Relaxed structures: Pt2Ga3

Films of Pt2Ga3 with (0001) faces were cut to different thicknesses. Each has the bulk's composition, and bare surfaces. The in-plane lattice was held at the bulk's, and all atoms relaxed.

The (0001) surface of Pt2Ga3 (P-3m1), 5.3 Å film, relaxed in PBEsol:
5
Lattice="4.2431 0 0 -2.1215 3.6746 0 0 0 16.767" pbc="T T F"
Ga 0 2.45 6.646
Pt 2.122 1.225 7.401
Ga 0 0 8.383
Pt 0 2.45 9.366
Ga 2.122 1.225 10.121

The (0001) surface of Pt2Ga3 (P-3m1), 5.3 Å film, relaxed in r2SCAN:
5
Lattice="4.2441 0 0 -2.1221 3.6755 0 0 0 16.767" pbc="T T F"
Ga 0 2.45 6.637
Pt 2.122 1.225 7.38
Ga 0 0 8.383
Pt 0 2.45 9.387
Ga 2.122 1.225 10.13

The (0001) surface of Pt2Ga3 (P-3m1), 10.5 Å film, relaxed in PBEsol:
10
Lattice="4.2431 0 0 -2.1215 3.6746 0 0 0 22.0269" pbc="T T F"
Ga 0 2.45 6.625
Pt 2.122 1.225 7.482
Ga 0 0 8.294
Pt 0 2.45 9.318
Ga 2.122 1.225 10.196
Ga 0 2.45 11.831
Pt 2.122 1.225 12.709
Ga 0 0 13.733
Pt 0 2.45 14.545
Ga 2.122 1.225 15.402

The (0001) surface of Pt2Ga3 (P-3m1), 10.5 Å film, relaxed in r2SCAN:
10
Lattice="4.2441 0 0 -2.1221 3.6755 0 0 0 22.0269" pbc="T T F"
Ga 0 2.45 6.605
Pt 2.122 1.225 7.45
Ga 0 0 8.267
Pt 0 2.45 9.323
Ga 2.122 1.225 10.193
Ga 0 2.45 11.834
Pt 2.122 1.225 12.704
Ga 0 0 13.76
Pt 0 2.45 14.577
Ga 2.122 1.225 15.422

The (0001) surface of Pt2Ga3 (P-3m1), 15.8 Å film, relaxed in PBEsol:
15
Lattice="4.2431 0 0 -2.1215 3.6746 0 0 0 27.2868" pbc="T T F"
Ga 0 2.45 6.615
Pt 2.122 1.225 7.473
Ga 0 0 8.323
Pt 0 2.45 9.305
Ga 2.122 1.225 10.244
Ga 0 2.45 11.796
Pt 2.122 1.225 12.789
Ga 0 0 13.643
Pt 0 2.45 14.498
Ga 2.122 1.225 15.491
Ga 0 2.45 17.043
Pt 2.122 1.225 17.982
Ga 0 0 18.964
Pt 0 2.45 19.814
Ga 2.122 1.225 20.672

The (0001) surface of Pt2Ga3 (P-3m1), 15.8 Å film, relaxed in r2SCAN:
15
Lattice="4.2441 0 0 -2.1221 3.6755 0 0 0 27.2868" pbc="T T F"
Ga 0 2.45 6.605
Pt 2.122 1.225 7.453
Ga 0 0 8.292
Pt 0 2.45 9.321
Ga 2.122 1.225 10.238
Ga 0 2.45 11.798
Pt 2.122 1.225 12.783
Ga 0 0 13.643
Pt 0 2.45 14.504
Ga 2.122 1.225 15.489
Ga 0 2.45 17.049
Pt 2.122 1.225 17.966
Ga 0 0 18.994
Pt 0 2.45 19.833
Ga 2.122 1.225 20.681

The (0001) surface of Pt2Ga3 (P-3m1), 21.0 Å film, relaxed in PBEsol:
20
Lattice="4.2431 0 0 -2.1215 3.6746 0 0 0 32.5467" pbc="T T F"
Ga 0 2.45 6.636
Pt 2.122 1.225 7.498
Ga 0 0 8.339
Pt 0 2.45 9.328
Ga 2.122 1.225 10.26
Ga 0 2.45 11.815
Pt 2.122 1.225 12.798
Ga 0 0 13.665
Pt 0 2.45 14.507
Ga 2.122 1.225 15.529
Ga 0 2.45 17.017
Pt 2.122 1.225 18.04
Ga 0 0 18.881
Pt 0 2.45 19.749
Ga 2.122 1.225 20.731
Ga 0 2.45 22.287
Pt 2.122 1.225 23.219
Ga 0 0 24.208
Pt 0 2.45 25.049
Ga 2.122 1.225 25.911

The (0001) surface of Pt2Ga3 (P-3m1), 21.0 Å film, relaxed in r2SCAN:
20
Lattice="4.2441 0 0 -2.1221 3.6755 0 0 0 32.5467" pbc="T T F"
Ga 0 2.45 6.603
Pt 2.122 1.225 7.451
Ga 0 0 8.288
Pt 0 2.45 9.32
Ga 2.122 1.225 10.236
Ga 0 2.45 11.801
Pt 2.122 1.225 12.773
Ga 0 0 13.653
Pt 0 2.45 14.519
Ga 2.122 1.225 15.523
Ga 0 2.45 17.024
Pt 2.122 1.225 18.028
Ga 0 0 18.894
Pt 0 2.45 19.773
Ga 2.122 1.225 20.745
Ga 0 2.45 22.31
Pt 2.122 1.225 23.227
Ga 0 0 24.258
Pt 0 2.45 25.096
Ga 2.122 1.225 25.944
